Relaxed structures: MgZn3O4

The Mg and Zn atoms of MgZn3O4 were arranged in different patterns on the sites that they share. All patterns used one cell of 16 atoms with 8 of these sites, and the atoms and the lattice relaxed.

MgZn3O4 (Cc), relaxed in BLYP (SIESTA):
{"group": "Cc", "cell": {"a": 10.622, "b": 6.643, "c": 5.763, "beta": 90.01}, "sites": [["Mg", "4a", 0.1214, 0.3734, 0.5832], ["O", "4a", 0.065, 0.1248, 0.4141], ["O", "4a", 0.0655, 0.3769, 0.9155], ["O", "4a", 0.3116, 0.3748, 0.5817], ["O", "4a", 0.3161, 0.1262, 0.0822], ["Zn", "4a", 0.1239, 0.1257, 0.0802], ["Zn", "4a", 0.3744, 0.3781, 0.9127], ["Zn", "4a", 0.3749, 0.1264, 0.4175]]}

MgZn3O4 (Cm), relaxed in BLYP (SIESTA):
{"group": "Cm", "cell": {"a": 10.634, "b": 6.645, "c": 5.754, "beta": 90.14}, "sites": [["Mg", "2a", 0.2437, 0, 0.9176], ["Mg", "2a", 0.495, 0, 0.5837], ["O", "2a", 0.1846, 0.5, 0.5835], ["O", "2a", 0.1885, 0, 0.5827], ["O", "2a", 0.4334, 0, 0.9135], ["O", "2a", 0.4389, 0.5, 0.9133], ["O", "4b", 0.1865, 0.2503, 0.0814], ["O", "4b", 0.4368, 0.2486, 0.4158], ["Zn", "2a", 0.2477, 0.5, 0.9159], ["Zn", "2a", 0.4972, 0.5, 0.5765], ["Zn", "4b", 0.246, 0.2524, 0.4147], ["Zn", "4b", 0.4955, 0.2473, 0.0826]]}

MgZn3O4 (Pc), relaxed in BLYP (SIESTA):
{"group": "Pc", "cell": {"a": 6.261, "b": 5.752, "c": 6.286, "beta": 116.1}, "sites": [["Mg", "2a", 0.9966, 0.0851, 0.5074], ["O", "2a", 0.1822, 0.0816, 0.3148], ["O", "2a", 0.4337, 0.4154, 0.0627], ["O", "2a", 0.6887, 0.0817, 0.8124], ["O", "2a", 0.9348, 0.4165, 0.5639], ["Zn", "2a", 0.2437, 0.4135, 0.2545], ["Zn", "2a", 0.4949, 0.0815, 0.0007], ["Zn", "2a", 0.7436, 0.4176, 0.7543]]}

MgZn3O4 (Pm), relaxed in BLYP (SIESTA):
{"group": "Pm", "cell": {"a": 5.317, "b": 3.328, "c": 5.743, "beta": 90.03}, "sites": [["Mg", "1b", 0.4893, 0.5, 0.5797], ["O", "1a", 0.374, 0, 0.4177], ["O", "1a", 0.8703, 0, 0.0818], ["O", "1b", 0.3724, 0.5, 0.913], ["O", "1b", 0.87, 0.5, 0.5815], ["Zn", "1a", 0.4871, 0, 0.083], ["Zn", "1a", 0.9934, 0, 0.4153], ["Zn", "1b", 0.9913, 0.5, 0.9159]]}
